Relaxed structures: La2Ni2Ga3Al

Films of La2Ni2Ga3Al with (100) faces were cut to different thicknesses. Each has the bulk's composition, and bare surfaces. Indices refer to the conventional cell of the ordered crystal (Cmmm). The in-plane lattice was held at the bulk's, and all atoms relaxed.

The (100) surface of La2Ni2Ga3Al (Cmmm), 4.2 Å film, relaxed in PBE:
16
Lattice="17.777 0 0 0 4.2685 0 0 0 15.1197" pbc="T T F"
Al 8.889 2.134 5.809
La 6.271 0 6.283
La 11.506 0 6.283
Ga 3.552 2.134 6.669
Ga 14.225 2.134 6.669
Ga 0 0 7.091
Ni 1.277 2.134 7.302
Ni 16.5 2.134 7.302
Ni 7.612 2.134 7.817
Ni 10.165 2.134 7.817
Ga 8.889 0 8.028
Ga 5.336 2.134 8.451
Ga 12.441 2.134 8.451
La 2.617 0 8.837
La 15.16 0 8.837
Al 0 2.134 9.311

The (100) surface of La2Ni2Ga3Al (Cmmm), 6.4 Å film, relaxed in PBE:
24
Lattice="17.777 0 0 0 4.2685 0 0 0 17.2395" pbc="T T F"
La 6.389 0 6.546
La 11.388 0 6.546
Ga 3.696 2.134 6.453
Ga 14.082 2.134 6.453
Ga 0 0 6.555
Al 8.889 2.134 6.605
Ni 1.286 2.134 6.659
Ni 16.491 2.134 6.659
La 2.536 0 8.62
Ga 8.889 0 8.62
La 15.241 0 8.62
Al 0 2.134 8.62
Ga 5.166 2.134 8.62
Ni 7.531 2.134 8.62
Ni 10.246 2.134 8.62
Ga 12.611 2.134 8.62
Ni 1.286 2.134 10.58
Al 8.889 2.134 10.634
Ni 16.491 2.134 10.58
Ga 0 0 10.684
La 6.389 0 10.694
La 11.388 0 10.694
Ga 3.696 2.134 10.786
Ga 14.082 2.134 10.786

The (100) surface of La2Ni2Ga3Al (Cmmm), 8.5 Å film, relaxed in PBE:
32
Lattice="17.777 0 0 0 4.2685 0 0 0 19.3593" pbc="T T F"
Ga 3.61 2.134 6.4
Al 8.889 2.134 6.383
Ga 14.167 2.134 6.4
La 6.337 0 6.485
La 11.44 0 6.485
Ga 0 0 6.6
Ni 1.246 2.134 6.861
Ni 16.531 2.134 6.861
Ni 7.545 2.134 8.422
Ni 10.232 2.134 8.422
Ga 8.889 0 8.495
Ga 5.147 2.134 8.561
Ga 12.63 2.134 8.561
La 2.547 0 8.664
La 15.23 0 8.664
Al 0 2.134 8.928
Al 8.889 2.134 10.432
La 6.341 0 10.695
La 11.436 0 10.695
Ga 3.742 2.134 10.799
Ga 14.035 2.134 10.799
Ga 0 0 10.864
Ni 1.344 2.134 10.937
Ni 16.433 2.134 10.937
Ni 7.642 2.134 12.498
Ni 10.135 2.134 12.498
Ga 8.889 0 12.759
La 2.552 0 12.874
La 15.225 0 12.874
Al 0 2.134 12.977
Ga 5.279 2.134 12.959
Ga 12.498 2.134 12.959

The (100) surface of La2Ni2Ga3Al (Cmmm), 10.6 Å film, relaxed in PBE:
40
Lattice="17.777 0 0 0 4.2685 0 0 0 21.479" pbc="T T F"
Ga 3.685 2.134 6.372
Ga 14.092 2.134 6.372
Ga 0 0 6.531
La 6.374 0 6.543
La 11.403 0 6.543
Al 8.889 2.134 6.588
Ni 1.287 2.134 6.721
Ni 16.49 2.134 6.721
La 2.56 0 8.618
Ga 8.889 0 8.58
La 15.217 0 8.618
Ga 5.179 2.134 8.555
Ga 12.598 2.134 8.555
Al 0 2.134 8.703
Ni 7.581 2.134 8.657
Ni 10.196 2.134 8.657
Ga 0 0 10.74
La 6.318 0 10.74
La 11.459 0 10.74
Ni 1.298 2.134 10.74
Ga 3.742 2.134 10.74
Al 8.889 2.134 10.74
Ga 14.035 2.134 10.74
Ni 16.479 2.134 10.74
Al 0 2.134 12.776
Ni 7.581 2.134 12.822
Ni 10.196 2.134 12.822
La 2.56 0 12.861
Ga 8.889 0 12.899
La 15.217 0 12.861
Ga 5.179 2.134 12.924
Ga 12.598 2.134 12.924
Ni 1.287 2.134 14.758
Ni 16.49 2.134 14.758
Ga 0 0 14.948
La 6.374 0 14.936
La 11.403 0 14.936
Al 8.889 2.134 14.891
Ga 3.685 2.134 15.107
Ga 14.092 2.134 15.107
